Computed properties of Sc4Ni3In (R-3m)

This crystal was derived from Sc4Pd3In (R-3m) by replacing Pd by Ni.

How was it computed?
We optimised the atoms and lattice with plane-wave r2SCAN, keeping the symmetry. For comparison we relaxed it with the hybrid HSE06 and PBEsol.

Computing times, on virtual CPUs of a shared AMD EPYC server
Method | k-points | One run
r2SCAN | 9×9×9 | 70 s on 1 CPU
PBEsol | 9×9×9 | 44 s on 1 CPU
r2SCAN+rVV10 | 9×9×9 | 76 s on 2 CPUs
HSE06 | 7×7×7 | 39 s on 8 CPUs
PBEsol+DMFT (w2dynamics) | 8×8×8 | not given
One run is the wall time to compute the 8-atom cell from scratch, at fixed geometry with those k-points, plus any analysis of its bands, orbitals and charges, which differs between methods. DMFT's k-points and times are for primitive cells, which can have fewer atoms, and one run covers its bands and all the iterations of its loop.

The properties listed below are for a state with no moment on Ni. HSE06 tends to make a metal's bands too wide and its moments too large, so a GGA is often nearer to measurement. The density of states is a broadened average over interpolated bands, and can be 20% or more from the value at the Fermi level itself.

Where are the atoms?
The crystal is trigonal (R-3m). Its primitive cell in JSON:
{"lattice_angstrom": [[-4.6077, 0.0, 0.0], [2.3039, -3.9904, 0.0], [2.3039, 1.3301, 7.5153]], "species": ["Sc", "Sc", "Sc", "Sc", "Ni", "Ni", "Ni", "In"], "fractional": [[0.2296, 0.1148, 0.3444], [0.7704, 0.8852, 0.6556], [0.7346, 0.3673, 0.102], [0.2654, 0.6327, 0.898], [0.0, 0.0, 0.0], [0.4899, 0.245, 0.7349], [0.5101, 0.755, 0.2651], [0.0, 0.5, 0.5]]}

What does the calculation predict?
Property | r2SCAN | HSE06 | PBEsol
Formation energy (eV/atom) | −0.454 | −0.468 | −0.452
Volume per atom (Å³) | 17.27 | 17.38 | 16.84
Bulk modulus (GPa) | 103 | 101 | 105
Density of states at E_F (states/eV per atom) | 0.60 | 0.47 | 0.65
Shear modulus (GPa) | 40 | 38 | 38
Debye temperature from elasticity (K) | 344 | 337 | 335

It has no band gap in r2SCAN, and the states at the Fermi level are mainly Sc d and Ni d. It has none in HSE06 either. Dynamical mean-field theory (PBEsol+DMFT in w2dynamics; U = 8.5 eV and J = 0.93 eV on Ni d) describes the paramagnet at 600 K. Such results depend on U and J. The paramagnet is a Fermi liquid. It has a mass enhancement of 1.2 and no large unscreened d moment.

What is known of its stability?
At 0 K, PBEsol finds no imaginary vibration at the zone centre, though HSE06 finds it unstable, with imaginary vibration at the zone centre (down to 42i cm⁻¹).